Computed properties of Cu3Si2 (C2/m)

Cu3Si2 was built from Cu3Ga2 (C2/m) by replacing Ga by Si.

Method
Structure relaxed by PBEsol in a DFT program. Relaxed separately: the machine-learned potential PET-OMAD-S.

Computing times, on virtual CPUs of a shared AMD EPYC server
Method | k-points | One run
PBEsol | 11×11×8 | 58 s on 1 CPU
r2SCAN | 11×11×8 | 39 s on 1 CPU
HSE06 | 9×9×7 | 55 s on 4 CPUs
HISS+SOC | 9×9×7 | 3 min on 12 CPUs
PET-OMAD-S | n/a | under 1 s on 1 CPU
One run is the wall time to compute the 5-atom cell from scratch, at fixed geometry with those k-points, plus any analysis of its bands, orbitals and charges, which differs between methods.

The plasma energy is the unscreened one, from the bands' slopes on the Fermi surface, which was sampled on a fine grid of its own, and not on the k-mesh. It is not the plasmon's energy, which is shifted by transitions between bands. Among metals that have been measured, Drude fits to optical data mostly come within 10% of such values for simple and noble metals. They are up to about 40% lower for transition metals and their compounds, and lower still for strongly correlated ones. The mean over directions is a root mean square. The product ρλ of resistivity and mean free path follows from the Fermi surface alone, which was sampled on a fine grid of its own, and not on the k-mesh. It assumes one mean free path λ for all electrons, and gives neither ρ nor λ by itself. The smaller it is, the less resistivity a thin film's or wire's surfaces add. As a guide to real films it is rough: among metals that have been measured, fits to resistivity against thickness match it for some, and are larger for most, at times tenfold. The mean over directions is a harmonic one.

Properties
Property | Method and value
Formation energy (eV/atom) | PBEsol gives −0.007, PET-OMAD-S gives −0.013
Volume per atom (Å³) | PBEsol gives 12.31, PET-OMAD-S gives 12.15
Drude plasma energy (mean over directions), in eV | PBEsol gives 7.76
Resistivity times mean free path, ρλ (mean over directions), in 10⁻¹⁶ Ω m² | PBEsol gives 8.69

It has no band gap in PBEsol, and the states at the Fermi level are mainly Si p and Cu d. It has none in HSE06 or HISS+SOC either.

Stability
At 0 K, r2SCAN in a DFT program finds no imaginary vibration at the zone centre.

Structure
The crystal is monoclinic, C2/m (No. 12), with a = 7.814 Å, b = 3.427 Å, c = 5.628 Å, β = 125.2°. Its sites are Cu 2a (0, 0, 0), 4i (0.394, 0, 0.593); Si 4i (0.192, 0, 0.788).